Relaxed structures: Ti4Cu3O12

In Ti4Cu3O12, one Ti atom in 8 was replaced by Hf or W. All runs used one cell of 38 atoms, in which the atoms and the lattice relaxed.

Ti4Cu3O12 (Im-3), relaxed in SOGGA11 (VASP):
{"group": "Im-3", "cell": {"a": 7.383}, "sites": [["Cu", "6b", 0, 0, 0.5], ["O", "24g", 0, 0.314, 0.1785], ["Ti", "8c", 0.25, 0.25, 0.25]]}

Ti4Cu3O12 (Im-3), relaxed in r2SCAN+SOC (our DFT code):
{"group": "Im-3", "cell": {"a": 7.311}, "sites": [["Cu", "6b", 0, 0, 0.5], ["O", "24g", 0, 0.3164, 0.1769], ["Ti", "8c", 0.25, 0.25, 0.25]]}

Ti4Cu3O12 (Im-3), relaxed in HSE06 (our DFT code):
{"group": "Im-3", "cell": {"a": 7.287}, "sites": [["Cu", "6b", 0, 0, 0.5], ["O", "24g", 0, 0.3165, 0.1773], ["Ti", "8c", 0.25, 0.25, 0.25]]}

Ti4Cu3O12 (Im-3), relaxed in HSE12s (our DFT code):
{"group": "Im-3", "cell": {"a": 7.249}, "sites": [["Cu", "6b", 0, 0, 0.5], ["O", "24g", 0, 0.3171, 0.1773], ["Ti", "8c", 0.25, 0.25, 0.25]]}

Hf substituting for Ti in Ti4Cu3O12 (Im-3), 1 in 8, relaxed in r2SCAN (our DFT code):
{"group": "R-3", "cell": {"a": 10.441, "c": 12.65}, "sites": [["Cu", "18f", 0.0041, 0.5029, 0.2489], ["Hf", "3a", 0, 0, 0], ["O", "18f", 0.0114, 0.8398, 0.912], ["O", "18f", 0.0137, 0.8489, 0.4148], ["O", "18f", 0.0456, 0.7773, 0.7031], ["O", "18f", 0.0471, 0.7774, 0.2032], ["Ti", "3b", 0, 0, 0.5], ["Ti", "9d", 0, 0.5, 0.5], ["Ti", "9e", 0, 0.5, 0]]}

Hf substituting for Ti in Ti4Cu3O12 (Im-3), 1 in 8, relaxed in PBEsol (our DFT code):
{"group": "R-3", "cell": {"a": 10.42, "c": 12.621}, "sites": [["Cu", "18f", 0.0042, 0.5026, 0.249], ["Hf", "3a", 0, 0, 0], ["O", "18f", 0.0111, 0.8398, 0.9115], ["O", "18f", 0.0138, 0.8493, 0.4145], ["O", "18f", 0.0455, 0.7778, 0.7031], ["O", "18f", 0.0468, 0.7777, 0.2033], ["Ti", "3b", 0, 0, 0.5], ["Ti", "9d", 0, 0.5, 0.5], ["Ti", "9e", 0, 0.5, 0]]}

Hf substituting for Ti in Ti4Cu3O12 (Im-3), 1 in 8, relaxed in SOGGA11 (VASP):
{"group": "R-3", "cell": {"a": 10.537, "c": 12.779}, "sites": [["Cu", "18f", 0.0037, 0.5028, 0.2489], ["Hf", "3a", 0, 0, 0], ["O", "18f", 0.0139, 0.8427, 0.9119], ["O", "18f", 0.0154, 0.851, 0.4145], ["O", "18f", 0.0443, 0.7768, 0.7044], ["O", "18f", 0.0458, 0.7774, 0.2046], ["Ti", "3b", 0, 0, 0.5], ["Ti", "9d", 0, 0.5, 0.5], ["Ti", "9e", 0, 0.5, 0]]}

Hf substituting for Ti in Ti4Cu3O12 (Im-3), 1 in 8, relaxed in r2SCAN+SOC (our DFT code):
{"group": "R-3", "cell": {"a": 10.439, "c": 12.65}, "sites": [["Cu", "18f", 0.0041, 0.5028, 0.2489], ["Hf", "3a", 0, 0, 0], ["O", "18f", 0.0115, 0.8398, 0.912], ["O", "18f", 0.0137, 0.8489, 0.4148], ["O", "18f", 0.0455, 0.7773, 0.7031], ["O", "18f", 0.0471, 0.7774, 0.2031], ["Ti", "3b", 0, 0, 0.5], ["Ti", "9d", 0, 0.5, 0.5], ["Ti", "9e", 0, 0.5, 0]]}

Hf substituting for Ti in Ti4Cu3O12 (Im-3), 1 in 8, relaxed in HSE06 (our DFT code):
{"group": "R-3", "cell": {"a": 10.413, "c": 12.609}, "sites": [["Cu", "18f", 0.0043, 0.5031, 0.2489], ["Hf", "3a", 0, 0, 0], ["O", "18f", 0.0117, 0.8393, 0.912], ["O", "18f", 0.0139, 0.849, 0.415], ["O", "18f", 0.0454, 0.7769, 0.7031], ["O", "18f", 0.0471, 0.7774, 0.2032], ["Ti", "3b", 0, 0, 0.5], ["Ti", "9d", 0, 0.5, 0.5], ["Ti", "9e", 0, 0.5, 0]]}

Hf substituting for Ti in Ti4Cu3O12 (Im-3), 1 in 8, relaxed in HSE12s (our DFT code):
{"group": "R-3", "cell": {"a": 10.362, "c": 12.54}, "sites": [["Cu", "18f", 0.0044, 0.5033, 0.2488], ["Hf", "3a", 0, 0, 0], ["O", "18f", 0.0115, 0.8388, 0.9122], ["O", "18f", 0.0138, 0.8486, 0.4153], ["O", "18f", 0.0455, 0.7767, 0.7029], ["O", "18f", 0.0473, 0.7773, 0.203], ["Ti", "3b", 0, 0, 0.5], ["Ti", "9d", 0, 0.5, 0.5], ["Ti", "9e", 0, 0.5, 0]]}

W substituting for Ti in Ti4Cu3O12 (Im-3), 1 in 8, relaxed in r2SCAN (our DFT code):
{"group": "R-3", "cell": {"a": 10.378, "c": 12.682}, "sites": [["Cu", "18f", 0.0046, 0.5013, 0.2487], ["O", "18f", 0.0107, 0.8523, 0.915], ["O", "18f", 0.017, 0.8517, 0.4143], ["O", "18f", 0.0433, 0.7736, 0.2048], ["O", "18f", 0.0475, 0.7768, 0.7053], ["Ti", "3b", 0, 0, 0.5], ["Ti", "9d", 0, 0.5, 0.5], ["Ti", "9e", 0, 0.5, 0], ["W", "3a", 0, 0, 0]]}

W substituting for Ti in Ti4Cu3O12 (Im-3), 1 in 8, relaxed in PBEsol (our DFT code):
{"group": "R-3", "cell": {"a": 10.355, "c": 12.654}, "sites": [["Cu", "18f", 0.0046, 0.5015, 0.2486], ["O", "18f", 0.0105, 0.852, 0.9146], ["O", "18f", 0.0167, 0.8519, 0.414], ["O", "18f", 0.0434, 0.7742, 0.2048], ["O", "18f", 0.0475, 0.7772, 0.7052], ["Ti", "3b", 0, 0, 0.5], ["Ti", "9d", 0, 0.5, 0.5], ["Ti", "9e", 0, 0.5, 0], ["W", "3a", 0, 0, 0]]}

W substituting for Ti in Ti4Cu3O12 (Im-3), 1 in 8, relaxed in SOGGA11 (VASP):
{"group": "R-3", "cell": {"a": 10.482, "c": 12.811}, "sites": [["Cu", "18f", 0.0044, 0.5005, 0.2487], ["O", "18f", 0.0128, 0.8553, 0.9148], ["O", "18f", 0.0193, 0.8542, 0.4141], ["O", "18f", 0.0414, 0.7727, 0.2066], ["O", "18f", 0.0464, 0.7766, 0.7068], ["Ti", "3b", 0, 0, 0.5], ["Ti", "9d", 0, 0.5, 0.5], ["Ti", "9e", 0, 0.5, 0], ["W", "3a", 0, 0, 0]]}

W substituting for Ti in Ti4Cu3O12 (Im-3), 1 in 8, relaxed in r2SCAN+SOC (our DFT code):
{"group": "R-3", "cell": {"a": 10.377, "c": 12.682}, "sites": [["Cu", "18f", 0.0045, 0.5013, 0.2488], ["O", "18f", 0.0107, 0.8523, 0.915], ["O", "18f", 0.017, 0.8517, 0.4143], ["O", "18f", 0.0433, 0.7736, 0.2048], ["O", "18f", 0.0475, 0.7768, 0.7053], ["Ti", "3b", 0, 0, 0.5], ["Ti", "9d", 0, 0.5, 0.5], ["Ti", "9e", 0, 0.5, 0], ["W", "3a", 0, 0, 0]]}

W substituting for Ti in Ti4Cu3O12 (Im-3), 1 in 8, relaxed in HSE06 (our DFT code):
{"group": "R-3", "cell": {"a": 10.35, "c": 12.645}, "sites": [["Cu", "18f", 0.0045, 0.5012, 0.2487], ["O", "18f", 0.0112, 0.8526, 0.9152], ["O", "18f", 0.0179, 0.8522, 0.4145], ["O", "18f", 0.043, 0.7732, 0.2051], ["O", "18f", 0.0475, 0.7765, 0.7056], ["Ti", "3b", 0, 0, 0.5], ["Ti", "9d", 0, 0.5, 0.5], ["Ti", "9e", 0, 0.5, 0], ["W", "3a", 0, 0, 0]]}

W substituting for Ti in Ti4Cu3O12 (Im-3), 1 in 8, relaxed in HSE12s (our DFT code):
{"group": "R-3", "cell": {"a": 10.299, "c": 12.582}, "sites": [["Cu", "18f", 0.0045, 0.5014, 0.2486], ["O", "18f", 0.0113, 0.8524, 0.9153], ["O", "18f", 0.0178, 0.8519, 0.4148], ["O", "18f", 0.0431, 0.7731, 0.205], ["O", "18f", 0.0475, 0.7762, 0.7054], ["Ti", "3b", 0, 0, 0.5], ["Ti", "9d", 0, 0.5, 0.5], ["Ti", "9e", 0, 0.5, 0], ["W", "3a", 0, 0, 0]]}
